CoNiCu9Al (P3m1)

CoNiCu9Al was built from RuNiCu9Al (P3m1; itself made from Cu3Al by substitution) by replacing Ru by Co.

Method
We optimised the atoms and lattice with plane-wave PBEsol in GPAW, keeping the symmetry. We then ran the hybrid HSE06 (our DFT code) on the result. For comparison we relaxed it with the machine-learned potential PET-OMat-S.

Computing times, on virtual CPUs of a shared AMD EPYC server
Method | k-points | One run
PBEsol (GPAW) | 9×9×3 | 3.4 min on 8 CPUs
r2SCAN (VASP) | 9×9×3 | not given
MS0 (VASP) | 9×9×3 | not given
HSE06 (our DFT code) | 9×9×3 | not given
PET-OMat-S | n/a | under 1 s on 1 CPU
One run is the wall time to compute the 12-atom cell from scratch, at fixed geometry with those k-points, plus any analysis of its bands, orbitals and charges, which differs between methods.

HSE06 tends to make a metal's bands too wide and its moments too large, so a GGA is often nearer to measurement. The density of states is a broadened average over interpolated bands, and can be 20% or more from the value at the Fermi level itself. The spins were started parallel, and another order may lie lower.

Structure
data_CoNiCu9Al
_symmetry_space_group_name_H-M 'P3m1'
_symmetry_Int_Tables_number 156
_cell_length_a 4.01
_cell_length_b 4.01
_cell_length_c 9.871
_cell_angle_alpha 90
_cell_angle_beta 90
_cell_angle_gamma 120
loop_
_atom_site_label
_atom_site_fract_x
_atom_site_fract_y
_atom_site_fract_z
Al1 0.3333 0.6667 0.333
Ni1 0 0 0.996
Cu1 0.3333 0.6667 0.8325
Cu2 0.6667 0.3333 0.9178
Cu3 0 0 0.7498
Cu4 0 0 0.5026
Cu5 0.3333 0.6667 0.5857
Cu6 0.6667 0.3333 0.4221
Cu7 0.6667 0.3333 0.1646
Cu8 0 0 0.2448
Cu9 0.3333 0.6667 0.0796
Co1 0.6667 0.3333 0.6715

Properties
Method | Formation energy (eV/atom) | Spin moment per atom (μB) | Volume per atom (Å³) | Density of states within 0.4 eV of E_F (states/eV per atom)
PBEsol | 0.030 | 0.09 | 11.46 | 0.61
HSE06 | n/a | 0.15 | n/a | 0.26
PET-OMat-S | 0.026 | n/a | 11.84 | n/a

It has no band gap in PBEsol, and the states at the Fermi level are mainly Co d and Cu d. It has none in HSE06 either.

Stability
At 0 K, PET-OMat-S finds almost no stiffness against one strain. In PBEsol it is unstable against its elements.